Relaxed structures: AgCuAl2

In AgCuAl2, every Ag atom was replaced by Rh, Pt or Au. Each began in the structure of AgCuAl2, and the atoms and the lattice relaxed within its symmetry.

AgCuAl2 (P3m1), relaxed in optB88-vdW (VASP):
{"group": "P3m1", "cell": {"a": 2.898, "c": 8.582}, "sites": [["Ag", "1b", "1/3", "2/3", 0.2433], ["Al", "1a", 0, 0, 0.5032], ["Al", "1c", "2/3", "1/3", 0.7654], ["Cu", "1a", 0, 0, 0.9881]]}

RhCuAl2 (P3m1), relaxed in optB88-vdW (VASP):
{"group": "P3m1", "cell": {"a": 2.844, "c": 8.238}, "sites": [["Al", "1a", 0, 0, 0.4838], ["Al", "1c", "2/3", "1/3", 0.7626], ["Cu", "1a", 0, 0, 0.9981], ["Rh", "1b", "1/3", "2/3", 0.2555]]}

RhCuAl2 (P3m1), relaxed in r2SCAN (our DFT code):
{"group": "P3m1", "cell": {"a": 2.799, "c": 8.233}, "sites": [["Al", "1a", 0, 0, 0.484], ["Al", "1c", "2/3", "1/3", 0.7623], ["Cu", "1a", 0, 0, 0.9986], ["Rh", "1b", "1/3", "2/3", 0.255]]}

PtCuAl2 (P3m1), relaxed in PBEsol (our DFT code):
{"group": "P3m1", "cell": {"a": 2.838, "c": 8.235}, "sites": [["Al", "1a", 0, 0, 0.4894], ["Al", "1c", "2/3", "1/3", 0.7626], ["Cu", "1a", 0, 0, 0.995], ["Pt", "1b", "1/3", "2/3", 0.253]]}

PtCuAl2 (P3m1), relaxed in optB88-vdW (VASP):
{"group": "P3m1", "cell": {"a": 2.904, "c": 8.206}, "sites": [["Al", "1a", 0, 0, 0.4895], ["Al", "1c", "2/3", "1/3", 0.7617], ["Cu", "1a", 0, 0, 0.9937], ["Pt", "1b", "1/3", "2/3", 0.2551]]}

PtCuAl2 (P3m1), relaxed in r2SCAN (our DFT code):
{"group": "P3m1", "cell": {"a": 2.842, "c": 8.254}, "sites": [["Al", "1a", 0, 0, 0.4899], ["Al", "1c", "2/3", "1/3", 0.7614], ["Cu", "1a", 0, 0, 0.9944], ["Pt", "1b", "1/3", "2/3", 0.2544]]}

AuCuAl2 (P3m1), relaxed in optB88-vdW (VASP):
{"group": "P3m1", "cell": {"a": 2.965, "c": 8.324}, "sites": [["Al", "1a", 0, 0, 0.498], ["Al", "1c", "2/3", "1/3", 0.7643], ["Au", "1b", "1/3", "2/3", 0.2489], ["Cu", "1a", 0, 0, 0.9887]]}

AuCuAl2 (P3m1), relaxed in r2SCAN (our DFT code):
{"group": "P3m1", "cell": {"a": 2.897, "c": 8.383}, "sites": [["Al", "1a", 0, 0, 0.4989], ["Al", "1c", "2/3", "1/3", 0.764], ["Au", "1b", "1/3", "2/3", 0.2476], ["Cu", "1a", 0, 0, 0.9895]]}

RhCuAl2 (P3m1), held on the lattice of AgCuAl2, relaxed in PBEsol (our DFT code):
{"group": "P3m1", "cell": {"a": 2.85, "c": 8.508}, "sites": [["Al", "1a", 0, 0, 0.4775], ["Al", "1c", "2/3", "1/3", 0.7655], ["Cu", "1a", 0, 0, 0.0022], ["Rh", "1b", "1/3", "2/3", 0.2548]]}

RhCuAl2 (P3m1), held on the lattice of AgCuAl2, relaxed in optB88-vdW (VASP):
{"group": "P3m1", "cell": {"a": 2.898, "c": 8.582}, "sites": [["Al", "1a", 0, 0, 0.4773], ["Al", "1c", "2/3", "1/3", 0.7642], ["Cu", "1a", 0, 0, 0.0013], ["Rh", "1b", "1/3", "2/3", 0.2571]]}

RhCuAl2 (P3m1), held on the lattice of AgCuAl2, relaxed in r2SCAN (our DFT code):
{"group": "P3m1", "cell": {"a": 2.851, "c": 8.573}, "sites": [["Al", "1a", 0, 0, 0.4783], ["Al", "1c", "2/3", "1/3", 0.7636], ["Cu", "1a", 0, 0, 0.0012], ["Rh", "1b", "1/3", "2/3", 0.2569]]}
